Cu4ZnSn (P-1)

This crystal was built from Cu4ZnGa (C2/m) by replacing Ga by Ge, then replacing Ge by Sn.

How was it computed?
The geometry is from r2SCAN (VASP, 500 eV cutoff) under symmetry constraints. Values from PBEsol (GPAW) and the machine-learned potential PET-OMat-S follow a separate relaxation.

Computing times, on virtual CPUs of a shared Intel Xeon server
Method | k-points | One run
r2SCAN (VASP) | 14×8×6 | not given
r2SCAN (GPAW) | 14×8×6 | 6.1 min on 8 CPUs
PBEsol (GPAW) | 14×8×6 | 5.6 min on 8 CPUs
PET-OMat-S | n/a | under 1 s on 1 CPU
One run is the wall time to compute the 6-atom cell from scratch, at fixed geometry with those k-points, plus any analysis of its bands, orbitals and charges, which differs between methods.

The cell's proportions changed by 50% as it relaxed. To within 0.02 Å, the relaxed crystal has the higher symmetry C2/m. In a test of crystals so near a higher symmetry, about one in twenty had stopped over 1 meV per atom short of its minimum. The density of states is a broadened average over interpolated bands, and can be 20% or more from the value at the Fermi level itself.

What does the calculation predict?
Method | Formation energy (eV/atom) | Volume per atom (Å³) | Bulk modulus (GPa) | Density of states at E_F (states/eV per atom)
r2SCAN | 0.031 | 13.68 | n/a | 0.24
PBEsol | −0.011 | 13.52 | n/a | 0.26
PET-OMat-S | 0.005 | 14.12 | 102 | n/a

It has no band gap in r2SCAN.

What is known of its stability?
At 0 K, PET-OMat-S finds a vibration that is very soft or unstable. In r2SCAN it is unstable against its elements.

Where are the atoms?
The crystal is triclinic, P-1 (No. 2), with a = 3.323 Å, b = 4.659 Å, c = 6.015 Å, α = 108.1°, β = 90.0°, γ = 110.8°. Its sites are Cu 2i (0.332, 0.665, 0.142), 2i (0.674, 0.349, 0.311); Zn 1a (0, 0, 0); Sn 1b (0, 0, 1/2).